Computed properties of TiNbC (Cm)

This crystal was derived from Nb2C (P-3m1) by replacing 50% of the Nb by Ti in an ordered pattern.

How was it computed?
Our DFT code relaxed the cell in r2SCAN, with our DFT code's soft PAW datasets, plane waves to 500 eV, Gaussian smearing of 0.1 eV. A copy was also relaxed with the hybrid HSE06 (our DFT code) and PBEsol (our DFT code).

Computing times, on virtual CPUs of a shared AMD EPYC server
Method | k-points | One run
r2SCAN (our DFT code) | 7×7×7 | 1.9 min on 1 CPU
PBEsol (our DFT code) | 7×7×7 | 80 s on 1 CPU
mBEEF (VASP) | 7×7×7 | not given
r2SCAN+SOC (our DFT code) | 7×7×7 | 2.1 min on 2 CPUs
HISS (our DFT code) | 7×7×7 | 1.8 min on 6 CPUs
HSE06 (our DFT code) | 7×7×7 | 1.8 min on 6 CPUs
One run is the wall time to compute the 9-atom cell from scratch, at fixed geometry with those k-points, plus any analysis of its bands, orbitals and charges, which differs between methods.

The formation energy's elemental references include diamond-cubic C. HSE06 tends to make a metal's bands too wide and its moments too large, so a GGA is often nearer to measurement. The density of states is a broadened average over interpolated bands, and can be 20% or more from the value at the Fermi level itself.

Where are the atoms?
The crystal is monoclinic (Cm). Its primitive cell in JSON:
{"lattice_angstrom": [[0.0, -0.0999, 4.9361], [0.0, 5.3794, -0.1082], [-4.5956, -2.6897, 0.0541]], "species": ["C", "C", "C", "Ti", "Ti", "Ti", "Nb", "Nb", "Nb"], "fractional": [[0.0026, 0.9996, 0.9997], [0.0014, 0.3344, 0.6667], [0.0026, 0.6666, 0.3336], [0.2422, 0.3425, 0.0009], [0.2422, 0.0082, 0.3324], [0.7619, 0.9926, 0.6667], [0.2536, 0.6741, 0.6667], [0.7468, 0.3236, 0.3319], [0.7468, 0.6584, 0.0015]]}

What does the calculation predict?
Formation energy (eV/atom): r2SCAN gives −0.687, HSE06 gives −0.708, PBEsol gives −0.615
Volume per atom (Å³): r2SCAN gives 13.55, HSE06 gives 13.35, PBEsol gives 13.23
Density of states within 0.4 eV of E_F (states/eV per atom): r2SCAN gives 0.65, HSE06 gives 0.49, PBEsol gives 0.70

It has no band gap in r2SCAN, and the states at the Fermi level are mainly Ti d and Nb d. It has none in HISS or HSE06 either.

What is known of its stability?
At 0 K, r2SCAN finds no imaginary vibration at the zone centre, though PBEsol finds it unstable against strain.